Relaxed structures: Mg4ZnO5

In Mg4ZnO5, one Mg atom in 20 (site 2 of 2) was replaced by Li or Cu. All runs used one cell of 50 atoms, in which the atoms and the lattice relaxed.

Cu substituting for Mg (site 2 of 2) in Mg4ZnO5 (C2/m), 1 in 20, spin-polarized, relaxed in PBEsol:
50
Lattice="3.5695 0 -6.386 -6.3217 0 -6.4285 -4.9456 7.4452 -0.0212" pbc="T T T"
O -2.702 0 -12.689
Mg -4.076 1.471 -12.159
Mg -1.811 0 -10.866
Mg -6.765 4.462 -10.913
O -8.115 5.941 -10.262
O -3.17 1.504 -10.241
Zn -4.534 0 -9.618
Zn -4.524 2.995 -9.627
Zn -4.519 5.977 -9.643
O -0.967 0 -8.954
O -0.957 2.994 -8.957
O -5.903 4.451 -8.978
Mg -2.303 1.498 -8.328
Mg -2.302 4.484 -8.33
Mg -7.248 5.947 -8.349
O -3.631 0 -7.678
O 1.334 1.47 -7.665
O -3.635 2.986 -7.68
O -3.611 5.975 -7.686
Mg -0.031 0 -7.067
Mg -5.003 1.472 -7.064
Mg -0.046 2.986 -7.055
Mg -4.992 4.459 -7.076
O -6.316 5.946 -6.453
O -1.371 1.499 -6.432
O -6.328 2.975 -6.428
O -1.382 4.471 -6.407
Mg -2.727 0 -5.793
Mg -2.715 2.981 -5.761
Mg -7.661 4.464 -5.782
Mg -2.7 5.974 -5.752
O -4.071 1.507 -5.159
O -4.07 4.481 -5.156
O -9.017 5.938 -5.18
O 0.873 0 -5.138
O 0.875 2.964 -5.135
Mg -0.463 1.468 -4.485
Mg -5.389 2.984 -4.505
Mg -5.408 5.977 -4.506
O -1.841 0 -3.976
O -1.777 2.973 -3.861
O -6.723 4.472 -3.883
Zn -3.142 1.468 -3.236
Zn -3.148 4.45 -3.22
O -4.563 5.991 -2.555
O 0.382 1.454 -2.534
Cu -0.928 0 -1.904
Mg -0.926 2.961 -1.923
O -2.259 4.459 -1.273
Mg -3.627 5.973 -0.657
